Relaxed structures: Ba3Zn4Ga2

One point defect at a time was put into Ba3Zn4Ga2: Zn vacancy (next to 2 Ga and 1 Zn); Ga-on-Zn antisite (next to 2 Ga and 1 Zn); Ga vacancy. The perfect cell has 27 atoms. Its lattice was held, and the atoms relaxed.

Ba3Zn4Ga2 (C2/m), relaxed in PBEsol:
{"group": "C2/m", "cell": {"a": 12.403, "b": 4.367, "c": 9.133, "beta": 94.86}, "sites": [["Ba", "2a", 0, 0, 0], ["Ba", "4i", 0.1645, 0.5, 0.6645], ["Ga", "4i", 0.1116, 0.5, 0.2799], ["Zn", "4i", 0.0561, 0, 0.3875], ["Zn", "4i", 0.2222, 0.5, 0.0599]]}

A neutral Zn vacancy (next to 2 Ga and 1 Zn) in Ba3Zn4Ga2 (C2/m), 27-atom cell, relaxed in r2SCAN:
26
Lattice="6.3213 -6.6136 0.3604 -6.3213 -6.6136 -0.3604 1.1822 0 -9.1844" pbc="T T T"
Ba -5.034 -6.614 -9.364
Zn -2.356 -8.863 -8.912
Zn -2.356 -4.364 -8.912
Zn 3.979 -6.614 -8.445
Ga 2.407 -10.79 -6.595
Ga 2.308 -6.614 -6.58
Ga 2.407 -2.437 -6.595
Ba -1.382 -6.614 -6.282
Ba -1.157 -11.102 -6.143
Ba -1.157 -2.125 -6.143
Zn 1.411 -8.741 -5.577
Zn 1.411 -4.486 -5.577
Zn -0.309 -8.797 -3.635
Zn -0.309 -4.43 -3.635
Ba 2.427 -11.021 -3.02
Ba 2.38 -6.614 -2.983
Ba 2.427 -2.207 -3.02
Zn 5.828 -6.614 -2.859
Ga -1.186 -6.614 -2.753
Ga -1.106 -10.926 -2.613
Ga -1.106 -2.301 -2.613
Zn -2.766 -6.614 -0.779
Zn 3.61 -8.756 -0.338
Zn 3.61 -4.471 -0.338
Ba -0.026 -8.762 -0.053
Ba -0.026 -4.465 -0.053

A neutral Zn vacancy (next to 2 Ga and 1 Zn) in Ba3Zn4Ga2 (C2/m), 27-atom cell, relaxed in PBEsol:
26
Lattice="6.194 -6.551 0.3088 -6.194 -6.551 -0.3088 1.2258 0 -9.0503" pbc="T T T"
Ba -4.895 -6.551 -9.212
Zn -2.242 -8.762 -8.747
Zn -2.242 -4.34 -8.747
Zn 3.951 -6.551 -8.352
Ga 2.378 -10.761 -6.494
Ga 2.306 -6.551 -6.48
Ga 2.378 -2.341 -6.494
Ba -1.287 -6.551 -6.176
Ba -1.105 -10.992 -6.055
Ba -1.105 -2.11 -6.055
Zn 1.429 -8.678 -5.497
Zn 1.429 -4.424 -5.497
Zn -0.265 -8.715 -3.583
Zn -0.265 -4.387 -3.583
Ba 2.4 -10.922 -2.98
Ba 2.4 -2.18 -2.98
Ba 2.375 -6.551 -2.942
Zn 5.795 -6.551 -2.942
Ga -1.126 -6.551 -2.683
Ga -1.075 -10.833 -2.567
Ga -1.075 -2.269 -2.567
Zn -2.712 -6.551 -0.734
Zn 3.531 -8.691 -0.344
Zn 3.531 -4.411 -0.344
Ba -0.013 -8.684 -0.044
Ba -0.013 -4.418 -0.044

A neutral Ga-on-Zn antisite (next to 2 Ga and 1 Zn) in Ba3Zn4Ga2 (C2/m), 27-atom cell, relaxed in r2SCAN:
27
Lattice="6.3213 -6.6136 0.3604 -6.3213 -6.6136 -0.3604 1.1822 0 -9.1844" pbc="T T T"
Ba 1.201 -8.829 -9.166
Ba 1.201 -4.398 -9.166
Zn -2.407 -8.805 -8.817
Zn -2.407 -4.423 -8.817
Zn 3.886 -6.614 -8.484
Ga 2.256 -11.06 -6.532
Ga 2.248 -6.614 -6.515
Ga 2.256 -2.167 -6.532
Ba -1.312 -11.025 -6.233
Ba -1.293 -6.614 -6.178
Ba -1.312 -2.202 -6.233
Ga -4.907 -6.614 -5.969
Zn 1.446 -8.831 -5.599
Zn 1.446 -4.397 -5.599
Zn -0.253 -8.829 -3.585
Zn -0.253 -4.399 -3.585
Zn 6.072 -6.614 -3.279
Ba 2.477 -11.042 -2.971
Ba 2.495 -6.614 -2.968
Ba 2.477 -2.186 -2.971
Ga -1.089 -11.032 -2.666
Ga -1.089 -2.195 -2.666
Ga -1.036 -6.614 -2.607
Zn -2.723 -6.614 -0.693
Zn 3.601 -8.85 -0.365
Zn 3.601 -4.378 -0.365
Ba 6.292 -6.614 0.34

A neutral Ga-on-Zn antisite (next to 2 Ga and 1 Zn) in Ba3Zn4Ga2 (C2/m), 27-atom cell, relaxed in PBEsol:
27
Lattice="6.194 -6.551 0.3088 -6.194 -6.551 -0.3088 1.2258 0 -9.0503" pbc="T T T"
Ba 1.24 -8.75 -9.032
Ba 1.24 -4.352 -9.032
Zn -2.288 -8.722 -8.674
Zn -2.288 -4.38 -8.674
Zn 3.878 -6.551 -8.399
Ga 2.261 -10.949 -6.449
Ga 2.253 -6.551 -6.437
Ga 2.261 -2.153 -6.449
Ba -1.218 -6.551 -6.078
Ba 4.944 -8.733 -5.827
Ga -4.774 -6.551 -5.833
Ba 4.944 -4.369 -5.827
Zn 1.445 -8.75 -5.511
Zn 1.445 -4.352 -5.511
Zn -0.21 -8.746 -3.534
Zn -0.21 -4.356 -3.534
Zn 5.977 -6.551 -3.271
Ba -3.735 -8.714 -3.242
Ba -3.735 -4.388 -3.242
Ba 2.471 -6.551 -2.935
Ga -1.045 -10.928 -2.616
Ga -0.991 -6.551 -2.555
Ga -1.045 -2.174 -2.616
Zn -2.671 -6.551 -0.653
Zn 3.52 -8.759 -0.375
Zn 3.52 -4.343 -0.375
Ba 6.164 -6.551 0.286

A neutral Ga vacancy in Ba3Zn4Ga2 (C2/m), 27-atom cell, relaxed in r2SCAN:
26
Lattice="6.3213 -6.6136 0.3604 -6.3213 -6.6136 -0.3604 1.1822 0 -9.1844" pbc="T T T"
Zn -2.458 -8.921 -8.79
Ba 7.4 -6.614 -8.777
Zn -2.458 -4.306 -8.79
Zn 3.771 -6.614 -8.6
Ga 2.217 -6.614 -6.619
Ga 2.284 -11.053 -6.481
Ga 2.284 -2.174 -6.481
Ba -1.207 -6.614 -6.09
Ba 5.015 -8.748 -5.91
Zn -4.787 -6.614 -5.885
Ba 5.015 -4.479 -5.91
Zn 1.514 -8.827 -5.677
Zn 1.514 -4.4 -5.677
Zn -0.065 -9.143 -3.71
Zn -0.065 -4.085 -3.71
Ba -3.684 -8.761 -3.233
Zn 6.155 -6.614 -3.225
Ba -3.684 -4.466 -3.233
Ba 2.406 -6.614 -3.053
Ga -1.115 -11.126 -2.624
Ga -1.115 -2.101 -2.624
Zn 3.493 -8.784 -0.399
Zn -2.969 -6.614 -0.394
Zn 3.493 -4.443 -0.399
Ba -0.091 -8.847 -0.043
Ba -0.091 -4.38 -0.043

A neutral Ga vacancy in Ba3Zn4Ga2 (C2/m), 27-atom cell, relaxed in PBEsol:
26
Lattice="6.194 -6.551 0.3088 -6.194 -6.551 -0.3088 1.2258 0 -9.0503" pbc="T T T"
Ba 7.335 -6.551 -8.684
Zn -2.338 -8.832 -8.649
Zn -2.338 -4.27 -8.649
Zn 3.779 -6.551 -8.489
Ga 2.219 -6.551 -6.536
Ga 2.301 -10.946 -6.396
Ga 2.301 -2.156 -6.396
Ba -1.153 -6.551 -6.001
Ba 4.97 -8.667 -5.847
Zn -4.664 -6.551 -5.753
Ba 4.97 -4.435 -5.847
Zn 1.511 -8.745 -5.587
Zn 1.511 -4.357 -5.587
Zn -0.068 -8.996 -3.631
Zn -0.068 -4.106 -3.631
Ba -3.6 -8.682 -3.168
Zn 6.064 -6.551 -3.218
Ba -3.6 -4.42 -3.168
Ba 2.374 -6.551 -3.02
Ga -1.072 -11.022 -2.569
Ga -1.072 -2.08 -2.569
Zn 3.424 -8.703 -0.41
Zn -2.867 -6.551 -0.428
Zn 3.424 -4.399 -0.41
Ba -0.089 -8.765 -0.047
Ba -0.089 -4.337 -0.047
